Cu2Ag6In (Immm)

This crystal was derived from Cu8In (I4/mmm) by replacing 75% of the Cu by Au in an ordered pattern, then replacing Au by Ag.

How was it computed?
The geometry is from r2SCAN (our DFT code, 500 eV cutoff) under symmetry constraints. Values from the hybrid HSE06 (our DFT code), PBEsol (our DFT code) and the machine-learned potential SevenNet-l3i5 follow a separate relaxation.

Computing times, on virtual CPUs of a shared AMD EPYC server
Method | k-points | One run
r2SCAN (our DFT code) | 9×9×9 | 2.9 min on 1 CPU
r2SCAN (VASP) | 9×9×9 | not given
PBEsol (our DFT code) | 9×9×9 | 91 s on 1 CPU
r2SCAN+rVV10 (our DFT code) | 9×9×9 | 83 s on 1 CPU
HSE06 (our DFT code) | 9×9×9 | 1.7 min on 16 CPUs
SevenNet-l3i5 | n/a | under 1 s on 1 CPU
One run is the wall time to compute the 9-atom cell from scratch, at fixed geometry with those k-points, plus any analysis of its bands, orbitals and charges, which differs between methods.

HSE06 tends to make a metal's bands too wide and its moments too large, so a GGA is often nearer to measurement. The density of states is a broadened average over interpolated bands, and can be 20% or more from the value at the Fermi level itself.

What does the calculation predict?
Formation energy (eV/atom): r2SCAN gives 0.059, PBEsol gives 0.041, SevenNet-l3i5 gives 0.044
Volume per atom (Å³): r2SCAN gives 16.52, HSE06 gives 16.98, PBEsol gives 16.03, SevenNet-l3i5 gives 17.19
Bulk modulus (GPa): PBEsol gives 119, SevenNet-l3i5 gives 91
Density of states at E_F (states/eV per atom): r2SCAN gives 0.29, HSE06 gives 0.26, PBEsol gives 0.30
Shear modulus (GPa): PBEsol gives 30, SevenNet-l3i5 gives 17
Debye temperature from elasticity (K): PBEsol gives 228, SevenNet-l3i5 gives 173
Highest phonon at Γ (cm⁻¹): PBEsol gives 174, SevenNet-l3i5 gives 153

It has no band gap in r2SCAN. It has none in HSE06 either.

What is known of its stability?
At 0 K, PBEsol finds no imaginary vibration at the zone centre. In r2SCAN it is unstable against its elements.

Where are the atoms?
data_Cu2Ag6In
_symmetry_space_group_name_H-M 'Immm'
_symmetry_Int_Tables_number 71
_cell_length_a 4.021
_cell_length_b 8.582
_cell_length_c 8.62
_cell_angle_alpha 90
_cell_angle_beta 90
_cell_angle_gamma 90
loop_
_atom_site_label
_atom_site_fract_x
_atom_site_fract_y
_atom_site_fract_z
Ag1 0 0.3278 0.3327
Cu1 0 0.3431 0
Ag2 0 0 0.342
In1 0 0 0